Relaxed structures: Te

Biaxial strain was applied to pure Te in the (10-10) plane. Positive strain is tensile. The atoms and the rest of the lattice relaxed, so that the only stress is the imposed one.

Te (P3121), -1.5% biaxial strain in the (10-10) plane, relaxed in PBE (VASP):
{"group": "C2", "cell": {"a": 7.968, "b": 4.447, "c": 5.868, "beta": 90.71}, "sites": [["Te", "2b", 0, 0.2748, 0.5], ["Te", "4c", 0.1342, 0.8626, 0.167]]}

Te (P3121), -0.75% biaxial strain in the (10-10) plane, relaxed in PBE (VASP):
{"group": "C2", "cell": {"a": 7.892, "b": 4.48, "c": 5.912, "beta": 90.34}, "sites": [["Te", "2b", 0, 0.2719, 0.5], ["Te", "4c", 0.1343, 0.8641, 0.1668]]}

Te (P3121), +0.75% biaxial strain in the (10-10) plane, relaxed in PBE (VASP):
{"group": "C2", "cell": {"a": 7.754, "b": 4.548, "c": 6.002, "beta": 90.31}, "sites": [["Te", "2a", 0, 0.7342, 0], ["Te", "4c", 0.1344, 0.1329, 0.3335]]}

Te (P3121), +1.5% biaxial strain in the (10-10) plane, relaxed in PBE (VASP):
{"group": "C2", "cell": {"a": 7.691, "b": 4.582, "c": 6.046, "beta": 90.59}, "sites": [["Te", "2b", 0, 0.7374, 0.5], ["Te", "4c", 0.1344, 0.1313, 0.8337]]}

Te (P3121), +1.5% biaxial strain in the (10-10) plane, other dimensions held, relaxed in PBE (VASP):
{"group": "C2", "cell": {"a": 7.819, "b": 4.582, "c": 6.046, "beta": 90.0}, "sites": [["Te", "2b", 0, 0.7396, 0.5], ["Te", "4c", 0.1324, 0.1302, 0.833]]}
